Relaxed structures: Au8InSn2

Films of Au8InSn2 with (100) faces were cut to different thicknesses. Each has the bulk's composition, and bare surfaces. Indices refer to the conventional cell of the ordered crystal (C2/m). The in-plane lattice was held at the bulk's, and all atoms relaxed.

The (100) surface of Au8InSn2 (C2/m), 7.4 Å film, relaxed in PBEsol:
11
Lattice="4.1481 0 0 0 6.6968 0 0 0 19.6723" pbc="T T F"
Sn 0 4.708 6.703
Au 2.074 6.472 7.481
Au 0 1.711 7.807
Au 2.074 3.627 8.249
Au 0 5.916 9.406
In 2.074 1.288 9.836
Au 0 3.356 10.266
Au 2.074 5.646 11.423
Au 0 0.864 11.865
Au 2.074 2.8 12.191
Sn 0 4.564 12.969

The (100) surface of Au8InSn2 (C2/m), 14.7 Å film, relaxed in PBEsol:
22
Lattice="4.1481 0 0 0 6.6968 0 0 0 27.0356" pbc="T T F"
Sn 0 4.08 6.71
Au 2.074 5.957 7.445
Au 0 1.172 7.783
Au 2.074 3.038 8.333
Au 0 5.36 9.303
In 2.074 0.669 9.925
Au 0 2.664 10.361
Au 2.074 4.629 11.006
Au 0 0.112 11.882
Au 2.074 2.162 12.48
Sn 0 4.123 12.979
Sn 2.074 6.437 14.057
Au 0 1.701 14.556
Au 2.074 3.751 15.154
Au 0 5.931 16.03
Au 2.074 1.199 16.674
In 0 3.194 17.111
Au 2.074 5.2 17.733
Au 0 0.825 18.702
Au 2.074 2.692 19.253
Au 0 4.603 19.59
Sn 2.074 6.48 20.325

The (100) surface of Au8InSn2 (C2/m), 22.1 Å film, relaxed in PBEsol:
33
Lattice="4.1481 0 0 0 6.6968 0 0 0 34.3989" pbc="T T F"
Sn 0 3.716 6.726
Au 2.074 5.612 7.455
Au 0 0.841 7.835
Au 2.074 2.749 8.421
Au 0 4.96 9.317
In 2.074 0.337 9.904
Au 0 2.357 10.425
Au 2.074 4.405 11.15
Au 0 6.469 11.854
Au 2.074 1.799 12.481
Sn 0 3.705 13.07
Sn 2.074 5.984 14.008
Au 0 1.187 14.579
Au 2.074 3.198 15.176
Au 0 5.206 15.93
Au 2.074 0.603 16.608
In 0 2.575 17.199
Au 2.074 4.548 17.791
Au 0 6.641 18.469
Au 2.074 1.953 19.223
Au 0 3.964 19.82
Sn 2.074 5.864 20.391
Sn 0 1.446 21.328
Au 2.074 3.352 21.917
Au 0 5.378 22.545
Au 2.074 0.746 23.249
Au 0 2.794 23.974
In 2.074 4.814 24.495
Au 0 0.191 25.082
Au 2.074 2.402 25.978
Au 0 4.31 26.564
Au 2.074 6.236 26.944
Sn 0 1.435 27.673
